Relaxed structures: HgBr3

In HgBr3, every Hg atom was replaced by Zn or Cd. Each began in the structure of HgBr3, and the atoms and the lattice relaxed within its symmetry.

HgBr3 (C2), relaxed in MS-PBEl (VASP) (doubtful: it relaxed to a cell whose proportions differ from the given one's by over 8%):
{"group": "C2", "cell": {"a": 13.251, "b": 6.641, "c": 10.518, "beta": 124.66}, "sites": [["Br", "2a", 0, 0.7819, 0], ["Br", "2b", 0, 0.709, 0.5], ["Br", "4c", 0.1232, 0.26, 0.8478], ["Br", "4c", 0.2346, 0.7146, 0.66], ["Hg", "4c", 0.195, 0.01, 0.0831]]}

ZnBr3 (C2), relaxed in HSE06 (VASP):
{"group": "C2", "cell": {"a": 12.146, "b": 6.03, "c": 9.473, "beta": 122.9}, "sites": [["Br", "2a", 0, 0.7814, 0], ["Br", "2b", 0, 0.7136, 0.5], ["Br", "4c", 0.1299, 0.2567, 0.8483], ["Br", "4c", 0.2482, 0.7164, 0.6641], ["Zn", "4c", 0.1917, 0.0094, 0.083]]}

CdBr3 (C2), relaxed in PBEsol (our DFT code):
{"group": "C2", "cell": {"a": 12.238, "b": 6.216, "c": 9.144, "beta": 123.94}, "sites": [["Br", "2a", 0, 0.7358, 0], ["Br", "2b", 0, 0.7383, 0.5], ["Br", "4c", 0.1068, 0.2525, 0.8187], ["Br", "4c", 0.248, 0.7423, 0.6444], ["Cd", "4c", 0.1931, 0.9982, 0.0886]]}

CdBr3 (C2), relaxed in MS-PBEl (VASP):
{"group": "C2", "cell": {"a": 13.151, "b": 6.623, "c": 10.209, "beta": 124.64}, "sites": [["Br", "2a", 0, 0.784, 0], ["Br", "2b", 0, 0.7112, 0.5], ["Br", "4c", 0.1247, 0.2591, 0.847], ["Br", "4c", 0.2361, 0.7148, 0.6531], ["Cd", "4c", 0.1953, 0.0085, 0.086]]}

CdBr3 (C2), relaxed in HSE06 (VASP):
{"group": "C2", "cell": {"a": 12.968, "b": 6.32, "c": 9.91, "beta": 125.56}, "sites": [["Br", "2a", 0, 0.7593, 0], ["Br", "2b", 0, 0.7268, 0.5], ["Br", "4c", 0.1169, 0.2549, 0.8354], ["Br", "4c", 0.2383, 0.7297, 0.6489], ["Cd", "4c", 0.1943, 0.0024, 0.0886]]}

ZnBr3 (C2), held on the lattice of HgBr3, relaxed in PBEsol (our DFT code):
{"group": "C2", "cell": {"a": 12.081, "b": 6.292, "c": 8.924, "beta": 122.55}, "sites": [["Br", "2a", 0, 0.7983, 0], ["Br", "2b", 0, 0.7095, 0.5], ["Br", "4c", 0.1354, 0.2565, 0.8421], ["Br", "4c", 0.2485, 0.7092, 0.6549], ["Zn", "4c", 0.1912, 0.0104, 0.0801]]}

ZnBr3 (C2), held on the lattice of HgBr3, relaxed in HSE06 (VASP) (doubtful: it relaxed to a cell whose proportions differ from the given one's by over 8%):
{"group": "C2", "cell": {"a": 12.995, "b": 6.334, "c": 10.079, "beta": 125.33}, "sites": [["Br", "2a", 0, 0.824, 0], ["Br", "2b", 0, 0.696, 0.5], ["Br", "4c", 0.1455, 0.2545, 0.8587], ["Br", "4c", 0.239, 0.7009, 0.6733], ["Zn", "4c", 0.192, 0.0147, 0.0761]]}
